Relaxed structures: YIr2O6

Films of YIr2O6 with (11-20) faces were cut to different thicknesses. Each has the bulk's composition, and bare surfaces. Indices refer to the conventional cell of the ordered crystal (P-31m). The in-plane lattice was held at the bulk's, and all atoms relaxed.

The (11-20) surface of YIr2O6 (P-31m), 5.2 Å film, spin-polarized, not the ground state, relaxed in r2SCAN:
18
Lattice="4.7817 0 0 0 9.0135 0 0 0 17.4541" pbc="T T F"
O 1.298 0 6.525
O 1.065 2.865 6.625
O 1.065 6.149 6.625
Ir 2.087 1.529 7.367
Ir 2.087 7.484 7.367
Y 0.142 4.507 7.788
O 3.268 0 7.991
O 3.306 2.899 8.218
O 3.306 6.114 8.218
O 1.475 1.607 9.236
O 1.475 7.406 9.236
O 1.514 4.507 9.464
Y 4.64 0 9.666
Ir 2.694 2.977 10.087
Ir 2.694 6.036 10.087
O 3.717 1.642 10.829
O 3.717 7.372 10.829
O 3.484 4.507 10.929

The (11-20) surface of YIr2O6 (P-31m), 5.2 Å film, spin-polarized, not the ground state, relaxed in PBEsol (doubtful):
18
Lattice="4.7513 0 0 0 8.9878 0 0 0 17.4541" pbc="T T F"
O 1.496 0 6.508
O 1.027 2.845 6.629
O 1.027 6.143 6.629
Ir 2.123 1.543 7.37
Ir 2.123 7.445 7.37
Y 0.184 4.494 7.729
O 3.312 0 7.966
O 3.281 2.893 8.237
O 3.281 6.095 8.237
O 1.47 1.601 9.217
O 1.47 7.387 9.217
O 1.439 4.494 9.488
Y 4.567 0 9.725
Ir 2.629 2.951 10.084
Ir 2.629 6.037 10.084
O 3.724 1.649 10.825
O 3.724 7.339 10.825
O 3.255 4.494 10.946

The (11-20) surface of YIr2O6 (P-31m), 7.8 Å film, spin-polarized, not the ground state, relaxed in r2SCAN:
27
Lattice="4.7817 0 0 0 9.0135 0 0 0 20.0489" pbc="T T F"
O 1.148 2.79 6.495
O 1.148 6.224 6.495
O 1.583 0 6.565
Ir 2.168 1.562 7.417
Y 0.012 4.507 7.403
Ir 2.168 7.452 7.417
O 3.275 0 8.22
O 3.297 2.996 8.212
O 3.297 6.017 8.212
O 1.354 1.732 9.198
O 1.161 4.507 9.185
O 1.354 7.281 9.198
Y 0 0 10.024
Ir 2.391 3.176 10.024
Ir 2.391 5.837 10.024
O 3.427 1.732 10.851
O 3.62 4.507 10.863
O 3.427 7.281 10.851
O 1.507 0 11.828
O 1.484 2.996 11.837
O 1.484 6.017 11.837
Ir 2.613 1.562 12.631
Y 4.769 4.507 12.646
Ir 2.613 7.452 12.631
O 3.198 0 13.483
O 3.634 2.79 13.554
O 3.634 6.224 13.554

The (11-20) surface of YIr2O6 (P-31m), 7.8 Å film, spin-polarized, not the ground state, relaxed in PBEsol (doubtful):
27
Lattice="4.7513 0 0 0 8.9878 0 0 0 20.0489" pbc="T T F"
O 1.131 2.792 6.499
O 1.131 6.196 6.499
O 1.559 0 6.595
Ir 2.145 1.562 7.43
Y 0.03 4.494 7.396
Ir 2.145 7.426 7.43
O 3.223 0 8.231
O 3.27 2.998 8.22
O 3.27 5.99 8.22
O 1.331 1.735 9.211
O 1.147 4.494 9.198
O 1.331 7.253 9.211
Y 0 0 10.024
Ir 2.376 3.164 10.024
Ir 2.376 5.824 10.024
O 3.42 1.735 10.838
O 3.42 7.253 10.838
O 3.604 4.494 10.851
O 1.528 0 11.818
O 1.481 2.998 11.829
O 1.481 5.99 11.829
Ir 2.606 1.562 12.619
Ir 2.606 7.426 12.619
Y 4.721 4.494 12.653
O 3.192 0 13.454
O 3.621 2.792 13.55
O 3.621 6.196 13.55

The (11-20) surface of YIr2O6 (P-31m), 10.4 Å film, spin-polarized, not the ground state, relaxed in r2SCAN:
36
Lattice="4.7817 0 0 0 9.0135 0 0 0 22.6437" pbc="T T F"
O 1.448 0 6.515
O 1.078 2.796 6.512
O 1.078 6.217 6.512
Ir 2.085 1.552 7.402
Ir 2.085 7.462 7.402
Y 4.742 4.507 7.524
O 3.208 0 8.1
O 3.24 2.974 8.222
O 3.24 6.039 8.222
O 1.297 1.754 9.167
O 1.297 7.259 9.167
O 1.126 4.507 9.283
Y 4.633 0 9.918
Ir 2.372 3.144 10.065
Ir 2.372 5.869 10.065
O 3.369 1.624 10.811
O 3.369 7.39 10.811
O 3.546 4.507 10.972
O 1.236 0 11.672
O 1.412 2.883 11.832
O 1.412 6.13 11.832
Ir 2.41 1.362 12.578
Ir 2.41 7.651 12.578
Y 0.149 4.507 12.726
O 3.656 0 13.361
O 3.485 2.753 13.477
O 3.485 6.261 13.477
O 1.541 1.532 14.421
O 1.541 7.481 14.421
O 1.574 4.507 14.543
Y 0.039 0 15.12
Ir 2.697 2.955 15.241
Ir 2.697 6.058 15.241
O 3.704 1.711 16.131
O 3.334 4.507 16.128
O 3.704 7.303 16.131

The (11-20) surface of YIr2O6 (P-31m), 10.4 Å film, spin-polarized, not the ground state, relaxed in PBEsol (doubtful):
36
Lattice="4.7513 0 0 0 8.9878 0 0 0 22.6437" pbc="T T F"
O 1.042 2.801 6.529
O 1.042 6.186 6.529
O 1.436 0 6.584
Ir 2.064 1.563 7.431
Ir 2.064 7.424 7.431
Y 4.741 4.494 7.501
O 3.116 0 8.146
O 3.196 2.995 8.252
O 3.196 5.992 8.252
O 1.273 1.764 9.198
O 1.273 7.224 9.198
O 1.09 4.494 9.321
Y 4.608 0 9.914
Ir 2.348 3.142 10.079
Ir 2.348 5.846 10.079
O 3.358 1.62 10.806
O 3.358 7.367 10.806
O 3.525 4.494 10.977
O 1.227 0 11.666
O 1.394 2.874 11.838
O 1.394 6.114 11.838
Ir 2.404 1.352 12.564
Ir 2.404 7.636 12.564
Y 0.143 4.494 12.73
O 3.661 0 13.323
O 3.478 2.73 13.446
O 3.478 6.258 13.446
O 1.555 1.498 14.392
O 1.555 7.489 14.392
O 1.635 4.494 14.498
Y 0.01 0 15.142
Ir 2.687 2.93 15.212
Ir 2.687 6.057 15.212
O 3.709 1.692 16.115
O 3.316 4.494 16.06
O 3.709 7.295 16.115
